Relaxed structures: Ti2NbC

In Ti2NbC, every Nb atom was replaced by Zr or Mo. Each began in the structure of Ti2NbC, and the atoms and the lattice relaxed within its symmetry.

Ti2NbC (C2/m), relaxed in MS-B86bl (VASP):
{"group": "C2/m", "cell": {"a": 5.134, "b": 3.061, "c": 7.535, "beta": 104.54}, "sites": [["C", "2c", 0, 0, 0.5], ["Nb", "2a", 0, 0, 0], ["Ti", "4i", 0.1053, 0.5, 0.3358]]}

Ti2NbC (C2/m), relaxed in HSE06 (our DFT code):
{"group": "C2/m", "cell": {"a": 5.098, "b": 3.042, "c": 7.56, "beta": 105.39}, "sites": [["C", "2c", 0, 0, 0.5], ["Nb", "2a", 0, 0, 0], ["Ti", "4i", 0.103, 0.5, 0.3383]]}

Ti2NbC (C2/m), relaxed in HISS (our DFT code):
{"group": "C2/m", "cell": {"a": 5.072, "b": 3.042, "c": 7.613, "beta": 106.32}, "sites": [["C", "2c", 0, 0, 0.5], ["Nb", "2a", 0, 0, 0], ["Ti", "4i", 0.0987, 0.5, 0.3393]]}

Ti2NbC (C2/m), relaxed in rev-vdW-DF2 (CP2K):
{"group": "C2/m", "cell": {"a": 5.124, "b": 3.045, "c": 7.463, "beta": 104.03}, "sites": [["C", "2c", 0, 0, 0.5], ["Nb", "2a", 0, 0, 0], ["Ti", "4i", 0.1082, 0.5, 0.3354]]}

Ti2ZrC (C2/m), relaxed in PBEsol (our DFT code):
{"group": "C2/m", "cell": {"a": 5.21, "b": 3.072, "c": 7.711, "beta": 100.44}, "sites": [["C", "2c", 0, 0, 0.5], ["Ti", "4i", 0.1251, 0.5, 0.349], ["Zr", "2a", 0, 0, 0]]}

Ti2ZrC (C2/m), relaxed in MS-B86bl (VASP):
{"group": "C2/m", "cell": {"a": 5.267, "b": 3.114, "c": 7.795, "beta": 100.67}, "sites": [["C", "2c", 0, 0, 0.5], ["Ti", "4i", 0.1244, 0.5, 0.349], ["Zr", "2a", 0, 0, 0]]}

Ti2ZrC (C2/m), relaxed in HSE06 (our DFT code):
{"group": "C2/m", "cell": {"a": 5.214, "b": 3.095, "c": 7.841, "beta": 101.44}, "sites": [["C", "2c", 0, 0, 0.5], ["Ti", "4i", 0.1218, 0.5, 0.352], ["Zr", "2a", 0, 0, 0]]}

Ti2ZrC (C2/m), relaxed in rev-vdW-DF2 (CP2K):
{"group": "C2/m", "cell": {"a": 5.242, "b": 3.09, "c": 7.765, "beta": 101.33}, "sites": [["C", "2c", 0, 0, 0.5], ["Ti", "4i", 0.1219, 0.5, 0.3484], ["Zr", "2a", 0, 0, 0]]}

Ti2MoC (C2/m), relaxed in PBEsol (our DFT code):
{"group": "C2/m", "cell": {"a": 4.998, "b": 3.076, "c": 6.945, "beta": 104.62}, "sites": [["C", "2c", 0, 0, 0.5], ["Mo", "2a", 0, 0, 0], ["Ti", "4i", 0.1016, 0.5, 0.3204]]}

Ti2MoC (C2/m), relaxed in MS-B86bl (VASP):
{"group": "C2/m", "cell": {"a": 5.037, "b": 3.114, "c": 7.022, "beta": 104.77}, "sites": [["C", "2c", 0, 0, 0.5], ["Mo", "2a", 0, 0, 0], ["Ti", "4i", 0.1003, 0.5, 0.3198]]}

Ti2MoC (C2/m), relaxed in HSE06 (our DFT code):
{"group": "C2/m", "cell": {"a": 5.033, "b": 3.12, "c": 6.851, "beta": 104.27}, "sites": [["C", "2c", 0, 0, 0.5], ["Mo", "2a", 0, 0, 0], ["Ti", "4i", 0.1053, 0.5, 0.3189]]}

Ti2MoC (C2/m), relaxed in HISS (our DFT code):
{"group": "C2/m", "cell": {"a": 5.019, "b": 3.115, "c": 6.83, "beta": 104.11}, "sites": [["C", "2c", 0, 0, 0.5], ["Mo", "2a", 0, 0, 0], ["Ti", "4i", 0.1062, 0.5, 0.3192]]}

Ti2MoC (C2/m), relaxed in rev-vdW-DF2 (CP2K):
{"group": "C2/m", "cell": {"a": 5.04, "b": 3.101, "c": 6.959, "beta": 104.81}, "sites": [["C", "2c", 0, 0, 0.5], ["Mo", "2a", 0, 0, 0], ["Ti", "4i", 0.1015, 0.5, 0.3197]]}

Ti2MoC (C2/m), held on the lattice of Ti2NbC, relaxed in r2SCAN (our DFT code):
{"group": "C2/m", "cell": {"a": 5.128, "b": 3.057, "c": 7.511, "beta": 103.94}, "sites": [["C", "2c", 0, 0, 0.5], ["Mo", "2a", 0, 0, 0], ["Ti", "4i", 0.1071, 0.5, 0.3311]]}

Ti2MoC (C2/m), held on the lattice of Ti2NbC, relaxed in PBEsol (our DFT code):
{"group": "C2/m", "cell": {"a": 5.086, "b": 3.029, "c": 7.425, "beta": 103.87}, "sites": [["C", "2c", 0, 0, 0.5], ["Mo", "2a", 0, 0, 0], ["Ti", "4i", 0.1066, 0.5, 0.3298]]}

Ti2MoC (C2/m), held on the lattice of Ti2NbC, relaxed in MS-B86bl (VASP):
{"group": "C2/m", "cell": {"a": 5.134, "b": 3.061, "c": 7.535, "beta": 104.54}, "sites": [["C", "2c", 0, 0, 0.5], ["Mo", "2a", 0, 0, 0], ["Ti", "4i", 0.1027, 0.5, 0.3292]]}

Ti2MoC (C2/m), held on the lattice of Ti2NbC, relaxed in HSE06 (our DFT code):
{"group": "C2/m", "cell": {"a": 5.099, "b": 3.041, "c": 7.557, "beta": 105.36}, "sites": [["C", "2c", 0, 0, 0.5], ["Mo", "2a", 0, 0, 0], ["Ti", "4i", 0.1012, 0.5, 0.3321]]}

Ti2MoC (C2/m), held on the lattice of Ti2NbC, relaxed in HISS (our DFT code):
{"group": "C2/m", "cell": {"a": 5.071, "b": 3.045, "c": 7.519, "beta": 103.97}, "sites": [["C", "2c", 0, 0, 0.5], ["Mo", "2a", 0, 0, 0], ["Ti", "4i", 0.1066, 0.5, 0.3337]]}

Ti2MoC (C2/m), held on the lattice of Ti2NbC, relaxed in rev-vdW-DF2 (CP2K):
{"group": "C2/m", "cell": {"a": 5.124, "b": 3.045, "c": 7.463, "beta": 104.03}, "sites": [["C", "2c", 0, 0, 0.5], ["Mo", "2a", 0, 0, 0], ["Ti", "4i", 0.1063, 0.5, 0.3294]]}
